Relaxed structures from a DFT study of Ta on In's site in InSb (F-43m)

They can include metastable forms and reference structures, such as a clean host or a free molecule. Learned potentials proposed many of the starting structures, and made any amorphous part.

A periodic cell (In63Sb64Ta, charge +1, atomic moments summing to 0.7 μB), relaxed in r2SCAN+rVV10:
128
Lattice="-13.0415 0 13.0415 0 13.0415 13.0415 -13.0415 13.0415 0" pbc="T T T"
In -3.26 3.259 0.019
In -6.51 6.516 0.009
In -9.759 9.774 0.017
In -3.269 0.022 3.262
In -6.53 3.271 3.271
In -0.027 3.267 3.266
In -9.78 6.524 3.267
In -3.264 6.528 3.271
In -13.015 9.78 3.264
In -6.514 9.78 3.273
In -9.776 13.037 3.263
Sb -4.888 4.891 4.893
Sb -8.148 8.151 4.894
Sb -11.411 11.422 4.897
Sb -14.668 14.665 4.9
In -6.519 0.009 6.521
In -9.783 3.267 6.52
In -3.258 3.267 6.523
In -13.033 6.522 6.523
In -6.52 6.519 6.522
In -0.008 6.523 6.521
In -16.298 9.79 6.523
In -9.775 9.782 6.521
In -3.264 9.782 6.524
In -13.039 13.042 6.538
In -9.783 16.305 6.529
Sb -8.152 4.892 8.148
Sb -4.891 8.151 8.149
Sb -8.153 11.42 8.15
Sb -11.412 8.159 8.15
Sb -14.671 11.412 8.157
Sb -17.925 14.672 8.15
Sb -11.409 14.676 8.157
Sb -14.667 17.932 8.155
In -9.768 0.022 9.779
In -13.013 3.265 9.777
In -6.511 3.271 9.771
In -16.3 6.527 9.787
In -9.776 6.529 9.772
In -3.26 6.524 9.776
In -19.55 9.784 9.784
In -13.038 9.786 9.786
In -6.525 9.78 9.771
In -0.022 9.782 9.782
In -16.297 13.047 9.786
In -9.782 13.045 9.786
In -3.266 13.037 9.78
In -13.041 16.302 9.787
In -6.528 16.309 9.786
In -9.78 19.564 9.789
Sb -11.41 4.904 11.413
Sb -14.67 8.156 11.412
Sb -8.153 8.156 11.411
Sb -17.925 11.413 11.412
Sb -11.411 11.416 11.413
Sb -4.903 11.416 11.409
Sb -21.175 14.676 11.413
Sb -14.669 14.675 11.414
Sb -8.154 14.677 11.412
Sb -17.928 17.936 11.411
Sb -11.407 17.93 11.412
Sb -14.67 21.187 11.42
In -9.781 3.26 13.025
In -13.041 6.534 13.042
In -6.53 6.517 13.034
In -16.297 9.786 13.045
In -9.784 9.786 13.04
In -3.28 9.772 13.027
In -19.549 13.043 13.044
In -13.042 13.044 13.042
In -6.534 13.042 13.041
In -16.3 16.304 13.04
In -9.782 16.302 13.047
In -13.041 19.549 13.042
Ta -13.043 26.066 13.042
Sb -24.512 14.608 14.6
Sb -14.634 24.505 14.606
Sb -14.672 4.904 14.67
Sb -17.928 8.157 14.673
Sb -11.41 8.156 14.672
Sb -21.178 11.416 14.677
Sb -14.67 11.416 14.671
Sb -8.157 11.413 14.672
Sb -17.927 14.677 14.672
Sb -11.413 14.672 14.67
Sb -4.907 14.675 14.672
Sb -21.2 17.926 14.673
Sb -14.673 17.929 14.674
Sb -8.154 17.936 14.672
Sb -17.941 21.191 14.676
Sb -11.411 21.186 14.664
In -9.782 6.527 16.298
In -13.044 9.785 16.298
In -6.531 9.785 16.301
In -16.3 13.044 16.299
In -9.784 13.046 16.3
In -19.554 16.309 16.298
In -13.04 16.3 16.299
In -16.301 19.564 16.297
Sb -14.67 8.159 17.933
Sb -17.928 11.42 17.935
Sb -11.41 11.411 17.926
Sb -21.192 14.686 17.929
Sb -14.673 14.676 17.927
Sb -8.157 14.672 17.934
Sb -24.449 17.928 17.925
Sb -17.931 17.939 17.934
Sb -11.414 17.932 17.929
Sb -21.196 21.194 17.936
Sb -14.675 21.201 17.926
Sb -17.93 24.451 17.924
In -13.044 13.04 19.546
In -9.783 9.79 19.562
In -19.562 13.044 19.562
In -16.3 16.305 19.556
In -19.561 19.569 19.564
Sb -14.669 11.422 21.189
Sb -17.931 14.686 21.197
Sb -11.414 14.663 21.183
Sb -21.192 17.939 21.191
Sb -14.676 17.927 21.202
Sb -24.448 21.201 21.201
Sb -17.925 21.194 21.19
Sb -21.19 24.451 21.2
Sb -14.612 14.608 24.527
Sb -17.922 17.925 24.453
Sb -21.181 21.192 24.451
Sb -24.487 24.51 24.523

A periodic cell (In26Sb27Ta, charge +2), relaxed in HSE06:
54
Lattice="9.7811 0 -9.7811 0 9.7811 -9.7811 9.7811 9.7811 0" pbc="T T T"
Sb 11.295 11.323 -18.057
Sb 17.953 17.976 -17.951
Sb 14.67 14.669 -17.915
Sb 11.415 8.165 -14.654
Sb 14.674 11.461 -14.67
Sb 11.432 14.668 -14.678
Sb 17.919 14.67 -14.665
Sb 14.671 17.926 -14.671
Sb 8.164 11.402 -14.644
In 6.527 6.534 -13.033
In 9.786 9.771 -13.017
In 13.024 13.04 -13.017
Sb 11.405 4.915 -11.409
Sb 8.15 8.15 -11.41
Sb 14.656 8.163 -11.413
Sb 4.919 11.405 -11.398
Sb 11.407 11.407 -11.408
Sb 8.165 14.654 -11.401
Sb 14.675 14.671 -11.423
Sb 11.4 17.978 -11.382
Sb 18.033 11.343 -11.3
In 9.779 6.54 -9.783
In 6.543 9.773 -9.775
In 13.016 9.77 -9.786
In 9.78 13.016 -9.78
Ta 9.771 19.478 -9.789
In 6.494 3.287 -9.721
In 3.291 6.504 -9.722
Sb 8.154 4.915 -8.156
Sb 11.407 8.146 -8.154
Sb 8.154 11.405 -8.152
Sb 14.639 11.4 -8.164
Sb 11.398 14.652 -8.161
Sb 4.91 8.165 -8.144
In 6.49 0.073 -6.491
In 3.261 3.274 -6.515
In 9.726 3.289 -6.497
In 0.05 6.504 -6.489
In 6.512 6.519 -6.504
In 13.038 6.536 -6.528
In 3.279 9.771 -6.501
In 9.774 9.765 -6.543
In 6.545 13.04 -6.538
Sb 4.89 4.883 -4.891
Sb 8.151 8.159 -4.9
Sb 11.395 11.399 -4.92
In 3.292 0.075 -3.289
In 0.055 3.284 -3.281
In 6.52 3.276 -3.263
In 3.276 6.519 -3.272
In 9.746 6.502 -3.284
In 6.506 9.768 -3.275
In 3.284 3.292 -0.055
In 6.497 6.503 -0.048

A periodic cell (In26Sb27Ta, net moment 2 μB), relaxed in HSE06:
54
Lattice="9.7811 0 -9.7811 0 9.7811 -9.7811 9.7811 9.7811 0" pbc="T T T"
Sb 11.346 11.358 -17.999
Sb 17.958 17.957 -17.961
Sb 14.664 14.664 -17.931
In 9.785 6.525 -16.295
In 13.04 9.808 -16.304
In 13.046 16.305 -16.299
Sb 11.418 8.161 -14.672
Sb 8.153 11.413 -14.668
Sb 14.673 11.441 -14.669
Sb 11.414 14.663 -14.681
Sb 17.932 14.668 -14.665
Sb 14.67 17.942 -14.671
In 9.785 3.258 -13.031
In 9.78 9.778 -13.04
In 16.307 9.804 -13.035
In 13.033 13.047 -13.029
In 16.297 16.304 -13.044
Sb 11.413 4.899 -11.414
Sb 8.149 8.146 -11.414
Sb 14.671 8.159 -11.415
Sb 4.898 11.413 -11.408
Sb 11.407 11.406 -11.409
Sb 8.156 14.67 -11.409
Sb 14.676 14.667 -11.41
Sb 11.385 17.956 -11.379
Sb 17.994 11.364 -11.345
In 6.528 3.257 -9.773
In 3.267 6.524 -9.772
In 9.781 6.523 -9.78
In 6.525 9.778 -9.78
In 13.038 9.778 -9.779
In 9.782 13.039 -9.778
Ta 9.777 19.507 -9.784
Sb 8.154 11.406 -8.151
Sb 14.663 11.412 -8.153
Sb 11.408 14.67 -8.152
Sb 8.147 4.9 -8.148
Sb 11.41 8.147 -8.149
Sb 4.892 8.161 -8.143
In 6.524 0.012 -6.525
In 3.26 3.268 -6.518
In 9.777 3.256 -6.531
In 6.519 6.529 -6.513
In 9.783 9.778 -6.518
In 6.532 13.048 -6.528
Sb 4.891 4.891 -4.89
Sb 8.147 8.158 -4.886
Sb 11.408 11.413 -4.893
In 3.257 0.013 -3.252
In 6.524 3.268 -3.259
In 3.266 6.528 -3.263
In 9.786 6.519 -3.266
In 3.251 3.255 -0.005
In 6.516 6.52 -0.003

A periodic cell (In26Sb27Ta, charge +1, net moment 1 μB), relaxed in HSE06:
54
Lattice="9.7811 0 -9.7811 0 9.7811 -9.7811 9.7811 9.7811 0" pbc="T T T"
Sb 11.334 11.333 -18.021
Sb 17.934 17.96 -17.959
Sb 14.66 14.66 -17.929
In 13.046 9.79 -16.296
Sb 11.421 8.163 -14.66
Sb 8.158 11.407 -14.655
Sb 14.672 11.445 -14.672
Sb 11.426 14.668 -14.673
Sb 17.922 14.668 -14.668
Sb 14.672 17.933 -14.671
In 6.521 6.527 -13.035
In 9.784 9.774 -13.027
In 16.297 9.789 -13.047
In 13.035 13.041 -13.021
Sb 11.412 4.907 -11.408
Sb 8.149 8.149 -11.409
Sb 14.665 8.163 -11.415
Sb 4.909 11.417 -11.407
Sb 11.408 11.408 -11.407
Sb 8.159 14.668 -11.403
Sb 14.683 14.663 -11.41
Sb 11.42 17.967 -11.375
Sb 18 11.347 -11.334
In 9.781 6.531 -9.781
In 6.528 9.778 -9.781
In 13.032 9.776 -9.781
In 9.78 13.029 -9.78
Ta 9.771 19.489 -9.787
In 6.521 3.262 -9.748
In 3.288 6.513 -9.747
Sb 8.151 4.906 -8.153
Sb 11.411 8.147 -8.152
Sb 8.152 11.407 -8.155
Sb 14.651 11.413 -8.154
Sb 11.404 14.666 -8.158
Sb 4.902 8.164 -8.14
In 6.506 0.041 -6.51
In 3.253 3.275 -6.513
In 9.747 3.275 -6.508
In 0.034 6.515 -6.498
In 6.516 6.521 -6.51
In 13.044 6.528 -6.524
In 9.776 9.771 -6.533
In 6.533 13.041 -6.536
Sb 4.89 4.889 -4.891
Sb 8.146 8.16 -4.894
Sb 11.401 11.403 -4.908
In 3.279 0.044 -3.271
In 0.039 3.275 -3.27
In 6.528 3.278 -3.263
In 3.273 6.523 -3.264
In 9.762 6.517 -3.272
In 3.257 3.261 -0.026
In 6.498 6.509 -0.022

A periodic cell (In26Sb27Ta, charge -2, net moment 2 μB), relaxed in HSE06:
54
Lattice="9.7811 0 -9.7811 0 9.7811 -9.7811 9.7811 9.7811 0" pbc="T T T"
Sb 18.185 17.957 -18.198
Sb 11.432 11.429 -17.899
Sb 14.673 14.713 -17.906
In 16.45 19.381 -16.461
In 9.799 13.065 -16.258
In 16.3 13.051 -16.303
In 13.108 16.365 -16.234
Sb 11.399 8.137 -14.684
Sb 8.119 11.38 -14.738
Sb 14.673 11.418 -14.669
Sb 11.441 14.714 -14.664
Sb 17.91 14.714 -14.68
Sb 14.68 18.103 -14.66
In 9.764 9.798 -13.067
In 6.487 12.965 -13.069
In 19.536 13.059 -13.069
In 16.241 16.352 -13.094
In 13.041 6.531 -13.03
In 16.3 9.785 -13.043
In 13.043 13.05 -13.039
In 9.79 16.288 -12.996
In 12.874 19.386 -12.9
Sb 8.107 14.617 -11.453
Sb 11.411 4.883 -11.408
Sb 8.14 8.148 -11.424
Sb 14.69 8.143 -11.395
Sb 4.819 11.375 -11.442
Sb 11.411 11.401 -11.412
Sb 17.952 11.389 -11.408
Sb 14.668 14.706 -11.422
Sb 11.138 17.958 -11.167
Ta 9.807 0.189 -9.756
In 9.787 6.533 -9.775
In 6.496 9.795 -9.8
In 13.066 9.798 -9.762
In 16.285 13.042 -9.808
In 3.296 13.056 -9.759
In 9.776 13.054 -9.784
In 6.571 16.29 -9.765
In 12.977 16.302 -9.803
Sb 8.153 4.881 -8.154
Sb 4.874 8.135 -8.17
Sb 8.146 11.401 -8.152
Sb 11.427 8.153 -8.132
Sb 14.735 11.387 -8.125
Sb 11.441 14.625 -8.12
In 9.767 16.303 -6.575
In 6.526 6.527 -6.528
In 3.277 9.771 -6.507
In 9.795 9.8 -6.493
In 13.067 12.981 -6.5
Sb 4.889 4.888 -4.89
Sb 8.16 8.14 -4.876
Sb 11.434 11.396 -4.833

A periodic cell (In26Sb27Ta, charge -4), relaxed in HSE06:
54
Lattice="9.7811 0 -9.7811 0 9.7811 -9.7811 9.7811 9.7811 0" pbc="T T T"
In 13.078 13.081 -19.507
Sb 18.222 18.083 -18.302
Sb 14.696 14.733 -17.898
Sb 11.504 11.451 -17.82
In 16.47 19.36 -16.493
In 9.812 13.089 -16.264
In 16.287 13.054 -16.277
In 13.122 16.377 -16.222
Sb 11.354 8.074 -14.72
Sb 8.125 11.384 -14.748
Sb 14.651 11.396 -14.685
Sb 11.451 14.723 -14.653
Sb 17.925 14.706 -14.664
Sb 14.689 18.141 -14.654
In 9.772 9.782 -13.091
In 6.491 12.951 -13.058
In 16.216 16.331 -13.113
In 13.011 6.503 -13.045
In 19.451 12.974 -13.035
In 13.066 13.056 -13.044
In 9.8 16.305 -12.987
In 12.84 19.365 -12.889
Sb 11.386 4.85 -11.429
Sb 8.126 8.148 -11.435
Sb 14.685 8.105 -11.416
Sb 17.999 11.207 -11.372
Sb 4.799 11.379 -11.433
Sb 11.419 11.386 -11.426
Sb 8.113 14.613 -11.445
Sb 14.666 14.715 -11.397
Sb 11.004 18.083 -11.169
In 16.314 12.958 -9.921
In 12.85 16.331 -9.923
In 9.773 6.512 -9.787
In 6.465 9.778 -9.791
In 13.084 9.779 -9.772
In 9.779 13.034 -9.78
Ta 9.887 0.3 -9.685
In 6.608 16.325 -9.738
Sb 8.12 4.845 -8.19
Sb 4.82 8.077 -8.219
Sb 11.419 8.143 -8.141
Sb 8.126 11.387 -8.146
Sb 14.747 11.385 -8.145
Sb 11.432 14.629 -8.131
In 9.657 16.311 -6.675
In 6.494 6.497 -6.572
In 3.272 9.7 -6.501
In 9.782 9.78 -6.483
In 13.043 12.952 -6.536
Sb 4.873 4.853 -4.905
Sb 8.129 8.1 -4.899
Sb 11.42 11.393 -4.836
In 6.504 9.773 -3.283

A periodic cell (In26Sb27Ta, charge -3, net moment 1 μB), relaxed in HSE06:
54
Lattice="9.7811 0 -9.7811 0 9.7811 -9.7811 9.7811 9.7811 0" pbc="T T T"
In 13.085 13.059 -19.529
Sb 18.233 17.994 -18.262
Sb 11.47 11.44 -17.851
Sb 14.678 14.72 -17.9
In 16.475 19.338 -16.494
In 16.286 13.051 -16.291
In 9.806 13.075 -16.244
In 13.121 16.374 -16.224
Sb 8.112 11.375 -14.754
Sb 11.38 8.115 -14.693
Sb 14.663 11.407 -14.676
Sb 11.457 14.721 -14.656
Sb 17.906 14.711 -14.674
Sb 14.684 18.132 -14.657
In 9.767 9.806 -13.074
In 16.296 9.789 -13.051
In 6.491 12.956 -13.066
In 19.517 13.039 -13.063
In 16.231 16.352 -13.107
In 13.036 6.531 -13.027
In 13.061 13.055 -13.044
In 9.803 16.295 -12.989
In 12.839 19.339 -12.875
Sb 4.799 11.37 -11.451
Sb 8.106 14.619 -11.454
Sb 11.406 4.872 -11.41
Sb 14.696 8.139 -11.393
Sb 8.136 8.153 -11.427
Sb 17.974 11.331 -11.403
Sb 11.418 11.407 -11.415
Sb 14.68 14.709 -11.419
Sb 11.054 18.004 -11.128
In 12.937 16.316 -9.853
In 9.785 6.532 -9.774
In 6.484 9.803 -9.797
In 13.077 9.807 -9.759
In 16.3 13.016 -9.839
In 9.781 13.062 -9.778
In 6.583 16.302 -9.75
Ta 9.839 0.271 -9.718
Sb 8.148 4.869 -8.161
Sb 4.858 8.114 -8.191
Sb 11.428 8.157 -8.13
Sb 8.142 11.405 -8.146
Sb 14.754 11.391 -8.12
Sb 11.454 14.632 -8.116
In 9.732 16.302 -6.608
In 6.524 6.528 -6.538
In 3.281 9.739 -6.5
In 9.794 9.804 -6.482
In 13.065 12.968 -6.501
Sb 4.889 4.885 -4.891
Sb 8.158 8.13 -4.873
Sb 11.44 11.394 -4.817

A periodic cell (In26Sb27Ta, charge -1, net moment 3 μB), relaxed in HSE06:
54
Lattice="9.7811 0 -9.7811 0 9.7811 -9.7811 9.7811 9.7811 0" pbc="T T T"
In 13.036 13.025 -19.54
In 16.324 16.31 -19.535
Sb 18.023 18.004 -18.039
Sb 11.4 11.355 -17.934
Sb 14.665 14.671 -17.931
In 13.061 9.782 -16.28
In 9.798 13.03 -16.3
In 16.299 13.052 -16.298
In 13.056 16.301 -16.289
In 19.536 16.325 -16.331
In 16.34 19.537 -16.345
Sb 11.411 8.139 -14.678
Sb 8.146 11.404 -14.679
Sb 14.674 11.425 -14.669
Sb 11.418 14.67 -14.677
Sb 17.93 14.683 -14.672
Sb 14.668 17.968 -14.676
In 16.285 16.309 -13.056
In 13.042 6.522 -13.03
In 9.785 9.778 -13.047
In 16.294 9.787 -13.049
In 6.519 13.032 -13.038
In 19.535 13.034 -13.035
In 13.048 13.05 -13.041
In 9.811 16.308 -13.022
In 12.998 19.539 -13.008
Sb 11.411 4.875 -11.41
Sb 8.148 8.145 -11.414
Sb 14.684 8.143 -11.405
Sb 17.96 11.341 -11.389
Sb 4.879 11.403 -11.412
Sb 11.414 11.41 -11.413
Sb 8.145 14.674 -11.418
Sb 14.673 14.681 -11.408
Sb 11.307 18.003 -11.324
Ta 9.793 0.073 -9.773
In 9.783 6.512 -9.778
In 6.515 9.777 -9.777
In 13.049 9.778 -9.78
In 9.781 13.05 -9.781
In 16.311 13.028 -9.807
In 13.011 16.325 -9.806
Sb 8.15 4.875 -8.15
Sb 4.883 8.139 -8.151
Sb 14.68 11.413 -8.152
Sb 11.413 8.146 -8.146
Sb 8.148 11.411 -8.148
Sb 11.414 14.677 -8.147
In 6.53 6.524 -6.52
In 9.778 9.78 -6.511
In 13.041 13.039 -6.521
Sb 4.891 4.89 -4.889
Sb 8.155 8.142 -4.876
Sb 11.408 11.415 -4.882

A periodic cell (In26Sb27Ta, charge +2), relaxed in DD-RSH-CAM:
54
Lattice="9.7811 0 -9.7811 0 9.7811 -9.7811 9.7811 9.7811 0" pbc="T T T"
Sb 11.288 11.32 -18.064
Sb 17.954 17.978 -17.952
Sb 14.67 14.669 -17.915
Sb 11.417 8.166 -14.657
Sb 14.674 11.463 -14.67
Sb 11.432 14.667 -14.678
Sb 17.919 14.67 -14.664
Sb 14.671 17.927 -14.671
Sb 8.166 11.402 -14.644
In 6.526 6.533 -13.034
In 9.787 9.77 -13.017
In 13.023 13.04 -13.017
Sb 11.405 4.914 -11.408
Sb 8.149 8.15 -11.411
Sb 14.658 8.164 -11.414
Sb 4.919 11.405 -11.395
Sb 11.407 11.407 -11.408
Sb 8.165 14.655 -11.401
Sb 14.675 14.671 -11.422
Sb 11.399 17.981 -11.38
Sb 18.038 11.34 -11.294
In 9.779 6.54 -9.784
In 6.543 9.772 -9.774
In 13.015 9.769 -9.787
In 9.779 13.015 -9.78
Ta 9.77 19.471 -9.79
In 6.497 3.285 -9.725
In 3.29 6.506 -9.724
Sb 8.155 4.913 -8.157
Sb 11.408 8.145 -8.153
Sb 8.154 11.404 -8.152
Sb 14.639 11.4 -8.166
Sb 11.397 14.653 -8.162
Sb 4.908 8.167 -8.142
In 6.492 0.071 -6.492
In 3.261 3.273 -6.515
In 9.731 3.286 -6.5
In 0.048 6.506 -6.49
In 6.513 6.52 -6.505
In 13.038 6.536 -6.528
In 3.276 9.778 -6.504
In 9.772 9.764 -6.543
In 6.546 13.041 -6.538
Sb 4.89 4.883 -4.891
Sb 8.15 8.16 -4.898
Sb 11.393 11.398 -4.92
In 3.291 0.074 -3.288
In 0.051 3.281 -3.279
In 6.52 3.275 -3.263
In 3.275 6.519 -3.272
In 9.749 6.504 -3.283
In 6.509 9.774 -3.272
In 3.281 3.289 -0.05
In 6.498 6.505 -0.046

A periodic cell (In26Sb27Ta, net moment 2 μB), relaxed in DD-RSH-CAM:
54
Lattice="9.7811 0 -9.7811 0 9.7811 -9.7811 9.7811 9.7811 0" pbc="T T T"
Sb 11.346 11.358 -17.999
Sb 17.958 17.957 -17.961
Sb 14.664 14.664 -17.931
In 9.785 6.525 -16.295
In 13.04 9.808 -16.304
In 13.046 16.305 -16.299
Sb 11.418 8.161 -14.672
Sb 8.153 11.413 -14.668
Sb 14.673 11.441 -14.669
Sb 11.414 14.663 -14.681
Sb 17.932 14.668 -14.665
Sb 14.67 17.942 -14.671
In 9.785 3.258 -13.031
In 9.78 9.778 -13.04
In 16.307 9.804 -13.035
In 13.033 13.047 -13.029
In 16.297 16.304 -13.044
Sb 11.413 4.899 -11.414
Sb 8.149 8.146 -11.414
Sb 14.671 8.159 -11.415
Sb 4.898 11.413 -11.408
Sb 11.407 11.406 -11.409
Sb 8.156 14.67 -11.409
Sb 14.676 14.667 -11.41
Sb 11.385 17.956 -11.379
Sb 17.994 11.364 -11.345
In 6.528 3.257 -9.773
In 3.267 6.524 -9.772
In 9.781 6.523 -9.78
In 6.525 9.778 -9.78
In 13.038 9.778 -9.779
In 9.782 13.039 -9.778
Ta 9.777 19.507 -9.784
Sb 8.154 11.406 -8.151
Sb 14.663 11.412 -8.153
Sb 11.408 14.67 -8.152
Sb 8.147 4.9 -8.148
Sb 11.41 8.147 -8.149
Sb 4.892 8.161 -8.143
In 6.524 0.012 -6.525
In 3.26 3.268 -6.518
In 9.777 3.256 -6.531
In 6.519 6.529 -6.513
In 9.783 9.778 -6.518
In 6.532 13.048 -6.528
Sb 4.891 4.891 -4.89
Sb 8.147 8.158 -4.886
Sb 11.408 11.413 -4.893
In 3.257 0.013 -3.252
In 6.524 3.268 -3.259
In 3.266 6.528 -3.263
In 9.786 6.519 -3.266
In 3.251 3.255 -0.005
In 6.516 6.52 -0.003

A periodic cell (In26Sb27Ta, charge +1, net moment 1 μB), relaxed in DD-RSH-CAM:
54
Lattice="9.7811 0 -9.7811 0 9.7811 -9.7811 9.7811 9.7811 0" pbc="T T T"
Sb 11.326 11.327 -18.028
Sb 17.936 17.962 -17.96
Sb 14.659 14.66 -17.929
In 13.043 9.796 -16.298
Sb 11.422 8.164 -14.661
Sb 8.159 11.407 -14.655
Sb 14.672 11.447 -14.672
Sb 11.425 14.667 -14.673
Sb 17.922 14.668 -14.668
Sb 14.672 17.934 -14.671
In 6.52 6.526 -13.036
In 9.784 9.773 -13.027
In 16.3 9.794 -13.045
In 13.034 13.041 -13.02
Sb 11.412 4.906 -11.408
Sb 8.149 8.149 -11.41
Sb 14.667 8.164 -11.416
Sb 4.909 11.418 -11.406
Sb 11.408 11.407 -11.407
Sb 8.16 14.67 -11.403
Sb 14.683 14.663 -11.409
Sb 11.419 17.971 -11.373
Sb 18.007 11.343 -11.327
In 6.524 3.26 -9.752
In 9.781 6.53 -9.781
In 6.527 9.777 -9.78
In 13.033 9.775 -9.781
In 9.78 13.028 -9.78
Ta 9.77 19.482 -9.788
In 3.287 6.514 -9.748
Sb 8.152 4.904 -8.153
Sb 11.411 8.147 -8.151
Sb 8.152 11.406 -8.155
Sb 14.651 11.413 -8.155
Sb 11.403 14.667 -8.159
Sb 4.901 8.165 -8.138
In 6.506 0.041 -6.51
In 3.252 3.275 -6.513
In 9.751 3.272 -6.511
In 0.032 6.517 -6.499
In 6.516 6.522 -6.51
In 13.045 6.528 -6.524
In 9.775 9.77 -6.533
In 6.533 13.042 -6.537
Sb 4.89 4.889 -4.891
Sb 8.145 8.16 -4.893
Sb 11.399 11.403 -4.908
In 3.278 0.045 -3.27
In 0.036 3.272 -3.267
In 6.529 3.278 -3.263
In 3.273 6.523 -3.263
In 9.765 6.519 -3.271
In 3.254 3.259 -0.022
In 6.499 6.511 -0.021

A periodic cell (In26Sb27Ta, charge -2, net moment 2 μB), relaxed in DD-RSH-CAM:
54
Lattice="9.7811 0 -9.7811 0 9.7811 -9.7811 9.7811 9.7811 0" pbc="T T T"
Sb 18.185 17.957 -18.198
Sb 11.432 11.429 -17.899
Sb 14.673 14.713 -17.906
In 16.45 19.381 -16.461
In 9.799 13.065 -16.258
In 16.3 13.051 -16.303
In 13.108 16.365 -16.234
Sb 11.399 8.137 -14.684
Sb 8.119 11.38 -14.738
Sb 14.673 11.418 -14.669
Sb 11.441 14.714 -14.664
Sb 17.91 14.714 -14.68
Sb 14.68 18.103 -14.66
In 9.764 9.798 -13.067
In 6.487 12.965 -13.069
In 19.536 13.059 -13.069
In 16.241 16.352 -13.094
In 13.041 6.531 -13.03
In 16.3 9.785 -13.043
In 13.043 13.05 -13.039
In 9.79 16.288 -12.996
In 12.874 19.386 -12.9
Sb 8.107 14.617 -11.453
Sb 11.411 4.883 -11.408
Sb 8.14 8.148 -11.424
Sb 14.69 8.143 -11.395
Sb 4.819 11.375 -11.442
Sb 11.411 11.401 -11.412
Sb 17.952 11.389 -11.408
Sb 14.668 14.706 -11.422
Sb 11.138 17.958 -11.167
Ta 9.807 0.189 -9.756
In 9.787 6.533 -9.775
In 6.496 9.795 -9.8
In 13.066 9.798 -9.762
In 16.285 13.042 -9.808
In 3.296 13.056 -9.759
In 9.776 13.054 -9.784
In 6.571 16.29 -9.765
In 12.977 16.302 -9.803
Sb 8.153 4.881 -8.154
Sb 4.874 8.135 -8.17
Sb 8.146 11.401 -8.152
Sb 11.427 8.153 -8.132
Sb 14.735 11.387 -8.125
Sb 11.441 14.625 -8.12
In 9.767 16.303 -6.575
In 6.526 6.527 -6.528
In 3.277 9.771 -6.507
In 9.795 9.8 -6.493
In 13.067 12.981 -6.5
Sb 4.889 4.888 -4.89
Sb 8.16 8.14 -4.876
Sb 11.434 11.396 -4.833

A periodic cell (In26Sb27Ta, charge -4), relaxed in DD-RSH-CAM:
54
Lattice="9.7811 0 -9.7811 0 9.7811 -9.7811 9.7811 9.7811 0" pbc="T T T"
In 13.078 13.081 -19.507
Sb 18.23 18.085 -18.312
Sb 14.696 14.736 -17.897
Sb 11.513 11.454 -17.81
In 16.477 19.354 -16.499
In 9.811 13.09 -16.264
In 16.289 13.055 -16.278
In 13.125 16.382 -16.219
Sb 8.121 11.381 -14.754
Sb 11.348 8.069 -14.722
Sb 14.649 11.398 -14.687
Sb 11.453 14.726 -14.654
Sb 17.927 14.71 -14.662
Sb 14.689 18.155 -14.653
In 9.771 9.782 -13.093
In 6.489 12.947 -13.06
In 16.213 16.334 -13.115
In 13.009 6.504 -13.045
In 19.448 12.971 -13.033
In 13.066 13.058 -13.041
In 9.802 16.304 -12.987
In 12.833 19.359 -12.883
Sb 11.384 4.847 -11.431
Sb 8.126 8.147 -11.436
Sb 14.687 8.104 -11.415
Sb 17.999 11.197 -11.372
Sb 4.793 11.375 -11.435
Sb 11.419 11.385 -11.424
Sb 8.11 14.613 -11.447
Sb 14.667 14.718 -11.394
Sb 10.993 18.085 -11.164
In 16.317 12.954 -9.926
In 12.844 16.333 -9.928
In 9.772 6.51 -9.787
In 6.463 9.778 -9.793
In 13.086 9.779 -9.771
In 9.78 13.037 -9.78
Ta 9.896 0.319 -9.677
In 6.61 16.324 -9.736
Sb 8.117 4.842 -8.192
Sb 4.817 8.072 -8.226
Sb 11.419 8.143 -8.14
Sb 8.128 11.386 -8.146
Sb 14.754 11.384 -8.142
Sb 11.436 14.631 -8.129
In 9.652 16.311 -6.68
In 6.494 6.497 -6.574
In 3.274 9.693 -6.499
In 9.783 9.78 -6.481
In 13.046 12.95 -6.534
Sb 4.874 4.855 -4.905
Sb 8.129 8.098 -4.898
Sb 11.423 11.392 -4.831
In 6.5 9.774 -3.287

A periodic cell (In26Sb27Ta, charge -3, net moment 1 μB), relaxed in DD-RSH-CAM:
54
Lattice="9.7811 0 -9.7811 0 9.7811 -9.7811 9.7811 9.7811 0" pbc="T T T"
In 13.083 13.056 -19.532
Sb 18.244 17.992 -18.276
Sb 14.675 14.719 -17.903
Sb 11.478 11.453 -17.842
In 16.481 19.334 -16.5
In 16.287 13.049 -16.292
In 9.805 13.073 -16.245
In 13.117 16.374 -16.227
Sb 8.11 11.371 -14.753
Sb 11.381 8.115 -14.694
Sb 14.66 11.407 -14.679
Sb 11.453 14.721 -14.658
Sb 17.913 14.708 -14.672
Sb 14.684 18.134 -14.657
In 9.769 9.804 -13.075
In 6.49 12.954 -13.065
In 19.516 13.031 -13.056
In 16.236 16.351 -13.103
In 13.037 6.53 -13.029
In 16.299 9.793 -13.05
In 13.06 13.054 -13.044
In 9.805 16.299 -12.987
In 12.83 19.334 -12.869
Sb 4.799 11.365 -11.454
Sb 8.106 14.623 -11.454
Sb 11.406 4.874 -11.41
Sb 14.697 8.139 -11.396
Sb 8.138 8.158 -11.426
Sb 17.978 11.324 -11.4
Sb 11.415 11.406 -11.412
Sb 14.684 14.707 -11.412
Sb 11.038 18.004 -11.116
In 12.932 16.32 -9.859
In 9.785 6.533 -9.774
In 6.482 9.801 -9.796
In 13.08 9.805 -9.761
In 16.308 13.007 -9.842
In 9.779 13.064 -9.779
Ta 9.849 0.291 -9.706
In 6.585 16.305 -9.748
Sb 8.146 4.87 -8.16
Sb 4.856 8.113 -8.192
Sb 11.427 8.163 -8.13
Sb 8.143 11.403 -8.149
Sb 14.755 11.388 -8.118
Sb 11.45 14.638 -8.118
In 9.728 16.307 -6.611
In 6.522 6.527 -6.538
In 3.276 9.737 -6.505
In 9.792 9.803 -6.481
In 13.061 12.968 -6.505
Sb 4.888 4.882 -4.893
Sb 8.157 8.131 -4.873
Sb 11.442 11.391 -4.817
